Computed properties of WRuSiGe3 (Cm)

WRuSiGe3 was derived from WMoSiGe3 (Cm; itself made from MoGe2 by substitution) by replacing Mo by Ru.

How was it computed?
Structure relaxed by r2SCAN in our DFT code. Relaxed separately: PBEsol (our DFT code).

Computing times, on virtual CPUs of a shared Intel Xeon server
Method | k-points | One run
r2SCAN (our DFT code) | 12×12×6 | 1.9 min on 2 CPUs
PBEsol (our DFT code) | 12×12×6 | 3.7 min on 1 CPU
LAK (VASP) | 12×12×6 | not given
HISS+SOC (our DFT code) | 10×10×5 | 6.8 min on 16 CPUs
HSE06 (our DFT code) | 10×10×5 | 2.6 min on 6 CPUs
PBEsol+DMFT (w2dynamics) | 10×10×6 | not given
One run is the wall time to compute the 6-atom cell from scratch, at fixed geometry with those k-points, plus any analysis of its bands, orbitals and charges, which differs between methods. DMFT's k-points and times are for primitive cells, which can have fewer atoms, and one run covers its bands and all the iterations of its loop.

The plasma energy is the unscreened one, from the bands' slopes on the Fermi surface, which was sampled on a fine grid of its own, and not on the k-mesh. It is not the plasmon's energy, which is shifted by transitions between bands. Among metals that have been measured, Drude fits to optical data mostly come within 10% of such values for simple and noble metals. They are up to about 40% lower for transition metals and their compounds, and lower still for strongly correlated ones. The mean over directions is a root mean square. Spin-orbit coupling can matter with W: in tests on metals with 5d elements, it lowered the plasma energy by 5% typically and 17% at most. The product ρλ of resistivity and mean free path follows from the Fermi surface alone, which was sampled on a fine grid of its own, and not on the k-mesh. It assumes one mean free path λ for all electrons, and gives neither ρ nor λ by itself. The smaller it is, the less resistivity a thin film's or wire's surfaces add. As a guide to real films it is rough: among metals that have been measured, fits to resistivity against thickness match it for some, and are larger for most, at times tenfold. The mean over directions is a harmonic one. Spin-orbit coupling can matter with W: in tests on W and Pt, it raised ρλ by 10 to 25%.

Where are the atoms?
data_WRuSiGe3
_symmetry_space_group_name_H-M 'Cm'
_symmetry_Int_Tables_number 8
_cell_length_a 8.645
_cell_length_b 3.357
_cell_length_c 6.441
_cell_angle_alpha 90
_cell_angle_beta 111.49
_cell_angle_gamma 90
loop_
_atom_site_label
_atom_site_fract_x
_atom_site_fract_y
_atom_site_fract_z
Si1 0.3437 0 0.6666
Ge1 0.6619 0 0.3409
Ge2 0.3357 0 0.1689
Ge3 0.6644 0 0.8223
Ru1 0.9983 0 0.5116
W1 0.9961 0 0.9896

What does the calculation predict?
Property | r2SCAN | PBEsol
Formation energy (eV/atom) | 0.046 | −0.105
Volume per atom (Å³) | 14.50 | 14.36
Drude plasma energy (mean over directions), in eV | 4.05 | 3.95
Resistivity times mean free path, ρλ (mean over directions), in 10⁻¹⁶ Ω m² | 16.2 | 15.6

It has no band gap in r2SCAN. It has none in HISS+SOC or HSE06 either. Dynamical mean-field theory (PBEsol+DMFT in w2dynamics; U = 4.7 eV and J = 0.62 eV on Ru d) describes the paramagnet at 600 K. Such results depend on U and J. The paramagnet is a Fermi liquid. It has a mass enhancement of 1.1 and no large unscreened d moment.

What is known of its stability?
At 0 K, PBEsol finds an imaginary vibration in a supercell of 192 atoms, which may only come from too few k-points. In r2SCAN it is unstable against its elements.